Relaxed structures: AuSnSb

The crystal structure of AuSnSb was changed from P-43m to F-43m or P3m1. The composition was held, and the atoms and the lattice relaxed within each structure's symmetry.

AuSnSb (P-43m), relaxed in MS0 (VASP):
{"group": "P-43m", "cell": {"a": 6.7}, "sites": [["Au", "4e", 0.2522, 0.2522, 0.2522], ["Sb", "1a", 0, 0, 0], ["Sb", "3d", 0, 0, 0.5], ["Sn", "1b", 0.5, 0.5, 0.5], ["Sn", "3c", 0, 0.5, 0.5]]}

AuSnSb (P3m1), relaxed in PBEsol (VASP):
{"group": "P3m1", "cell": {"a": 4.105, "c": 5.022}, "sites": [["Au", "1a", 0, 0, 0.0174], ["Sb", "1c", "2/3", "1/3", 0.7387], ["Sn", "1b", "1/3", "2/3", 0.3075]]}

AuSnSb (P3m1), relaxed in MS0 (VASP):
{"group": "P3m1", "cell": {"a": 4.125, "c": 4.979}, "sites": [["Au", "1a", 0, 0, 0.0179], ["Sb", "1c", "2/3", "1/3", 0.7475], ["Sn", "1b", "1/3", "2/3", 0.2983]]}
